Relaxed structures: Sn4Hg2S3Te3

In Sn4Hg2S3Te3, a fraction x of the S atoms was replaced by Se. Every composition used one cell of 12 atoms with 3 of these sites, and the atoms and the lattice relaxed.

Sn4Hg2SeS2Te3 (Pm), relaxed in PBEsol (VASP):
{"group": "Pm", "cell": {"a": 7.536, "b": 4.352, "c": 10.954, "beta": 103.04}, "sites": [["Hg", "1a", 0.1217, 0, 0.4814], ["Hg", "1b", 0.6323, 0.5, 0.45], ["S", "1a", 0.2074, 0, 0.7158], ["S", "1a", 0.9902, 0, 0.0151], ["Se", "1b", 0.7008, 0.5, 0.6946], ["Sn", "1a", 0.3329, 0, 0.1566], ["Sn", "1a", 0.5691, 0, 0.8183], ["Sn", "1b", 0.0777, 0.5, 0.8309], ["Sn", "1b", 0.8812, 0.5, 0.141], ["Te", "1a", 0.7617, 0, 0.3293], ["Te", "1b", 0.2501, 0.5, 0.3552], ["Te", "1b", 0.4749, 0.5, 0.0118]]}

Sn4Hg2SeS2Te3 (Pm), relaxed in r2SCAN (VASP):
{"group": "Pm", "cell": {"a": 7.627, "b": 4.394, "c": 11.172, "beta": 102.77}, "sites": [["Hg", "1a", 0.1211, 0, 0.4784], ["Hg", "1b", 0.6296, 0.5, 0.4519], ["S", "1a", 0.2079, 0, 0.7125], ["S", "1a", 0.9948, 0, 0.0223], ["Se", "1b", 0.6997, 0.5, 0.6941], ["Sn", "1a", 0.3327, 0, 0.1542], ["Sn", "1a", 0.5654, 0, 0.8135], ["Sn", "1b", 0.0813, 0.5, 0.8251], ["Sn", "1b", 0.8813, 0.5, 0.143], ["Te", "1a", 0.762, 0, 0.3366], ["Te", "1b", 0.2508, 0.5, 0.3572], ["Te", "1b", 0.4733, 0.5, 0.0113]]}

Sn4Hg2Se2STe3 (Pm), relaxed in PBEsol (VASP):
{"group": "Pm", "cell": {"a": 7.561, "b": 4.369, "c": 11.024, "beta": 103.07}, "sites": [["Hg", "1a", 0.1194, 0, 0.4656], ["Hg", "1b", 0.6327, 0.5, 0.4681], ["S", "1b", 0.7103, 0.5, 0.7014], ["Se", "1a", 0.2074, 0, 0.7083], ["Se", "1a", 0.9758, 0, 0.0133], ["Sn", "1a", 0.3449, 0, 0.1545], ["Sn", "1a", 0.5914, 0, 0.8175], ["Sn", "1b", 0.0676, 0.5, 0.8262], ["Sn", "1b", 0.8678, 0.5, 0.1518], ["Te", "1a", 0.7489, 0, 0.3387], ["Te", "1b", 0.2565, 0.5, 0.3492], ["Te", "1b", 0.4773, 0.5, 0.0055]]}

Sn4Hg2Se2STe3 (Pm), relaxed in r2SCAN (VASP):
{"group": "Pm", "cell": {"a": 7.631, "b": 4.417, "c": 11.231, "beta": 102.86}, "sites": [["Hg", "1a", 0.1206, 0, 0.4635], ["Hg", "1b", 0.6341, 0.5, 0.4691], ["S", "1b", 0.7097, 0.5, 0.7012], ["Se", "1a", 0.2047, 0, 0.7052], ["Se", "1a", 0.9784, 0, 0.0176], ["Sn", "1a", 0.344, 0, 0.1529], ["Sn", "1a", 0.585, 0, 0.8135], ["Sn", "1b", 0.0658, 0.5, 0.8211], ["Sn", "1b", 0.8677, 0.5, 0.1513], ["Te", "1a", 0.7517, 0, 0.3447], ["Te", "1b", 0.2598, 0.5, 0.3527], ["Te", "1b", 0.4786, 0.5, 0.0072]]}

Sn4Hg2Se3Te3 (Pm), relaxed in PBEsol (VASP):
{"group": "Pm", "cell": {"a": 7.595, "b": 4.387, "c": 11.123, "beta": 103.13}, "sites": [["Hg", "1a", 0.122, 0, 0.4678], ["Hg", "1b", 0.6306, 0.5, 0.4562], ["Se", "1a", 0.2073, 0, 0.7094], ["Se", "1a", 0.9796, 0, 0.0142], ["Se", "1b", 0.7048, 0.5, 0.698], ["Sn", "1a", 0.3438, 0, 0.1568], ["Sn", "1a", 0.5832, 0, 0.8231], ["Sn", "1b", 0.075, 0.5, 0.8304], ["Sn", "1b", 0.8706, 0.5, 0.1501], ["Te", "1a", 0.7542, 0, 0.3346], ["Te", "1b", 0.2528, 0.5, 0.3488], ["Te", "1b", 0.4761, 0.5, 0.0107]]}

Sn4Hg2Se3Te3 (Pm), relaxed in r2SCAN (VASP):
{"group": "Pm", "cell": {"a": 7.674, "b": 4.433, "c": 11.333, "beta": 102.89}, "sites": [["Hg", "1a", 0.1218, 0, 0.4657], ["Hg", "1b", 0.6298, 0.5, 0.4573], ["Se", "1a", 0.2063, 0, 0.7066], ["Se", "1a", 0.9829, 0, 0.019], ["Se", "1b", 0.7047, 0.5, 0.6975], ["Sn", "1a", 0.3427, 0, 0.1547], ["Sn", "1a", 0.5783, 0, 0.8181], ["Sn", "1b", 0.0756, 0.5, 0.8255], ["Sn", "1b", 0.8706, 0.5, 0.1502], ["Te", "1a", 0.7558, 0, 0.341], ["Te", "1b", 0.2549, 0.5, 0.3526], ["Te", "1b", 0.4767, 0.5, 0.0119]]}
